Relaxed structures: Hf2Au

In Hf2Au, every Au atom was replaced by Li or Pd. Each began in the structure of Hf2Au, and the atoms and the lattice relaxed within its symmetry.

Hf2Au (I4/mmm), relaxed in r2SCAN (our DFT code):
{"group": "I4/mmm", "cell": {"a": 3.228, "c": 11.684}, "sites": [["Au", "2a", 0, 0, 0], ["Hf", "4e", 0, 0, 0.338]]}

Hf2Au (I4/mmm), relaxed in RPBE (SIESTA):
{"group": "I4/mmm", "cell": {"a": 3.27, "c": 11.8}, "sites": [["Au", "2a", 0, 0, 0], ["Hf", "4e", 0, 0, 0.3373]]}

Hf2Li (I4/mmm), relaxed in PBE (Quantum ESPRESSO):
{"group": "I4/mmm", "cell": {"a": 3.187, "c": 12.452}, "sites": [["Hf", "4e", 0, 0, 0.3301], ["Li", "2a", 0, 0, 0]]}

Hf2Li (I4/mmm), relaxed in r2SCAN (our DFT code):
{"group": "I4/mmm", "cell": {"a": 3.178, "c": 12.408}, "sites": [["Hf", "4e", 0, 0, 0.3302], ["Li", "2a", 0, 0, 0]]}

Hf2Li (I4/mmm), relaxed in RPBE (SIESTA):
{"group": "I4/mmm", "cell": {"a": 3.209, "c": 12.55}, "sites": [["Hf", "4e", 0, 0, 0.33], ["Li", "2a", 0, 0, 0]]}

Hf2Pd (I4/mmm), relaxed in RPBE (SIESTA):
{"group": "I4/mmm", "cell": {"a": 3.294, "c": 11.092}, "sites": [["Hf", "4e", 0, 0, 0.3415], ["Pd", "2a", 0, 0, 0]]}

Hf2Pd (I4/mmm), held on the lattice of Hf2Au, relaxed in PBE (Quantum ESPRESSO):
{"group": "I4/mmm", "cell": {"a": 3.25, "c": 11.724}, "sites": [["Hf", "4e", 0, 0, 0.3411], ["Pd", "2a", 0, 0, 0]]}

Hf2Pd (I4/mmm), held on the lattice of Hf2Au, relaxed in r2SCAN (our DFT code):
{"group": "I4/mmm", "cell": {"a": 3.228, "c": 11.684}, "sites": [["Hf", "4e", 0, 0, 0.3414], ["Pd", "2a", 0, 0, 0]]}

Hf2Pd (I4/mmm), held on the lattice of Hf2Au, relaxed in RPBE (SIESTA):
{"group": "I4/mmm", "cell": {"a": 3.27, "c": 11.797}, "sites": [["Hf", "4e", 0, 0, 0.3408], ["Pd", "2a", 0, 0, 0]]}
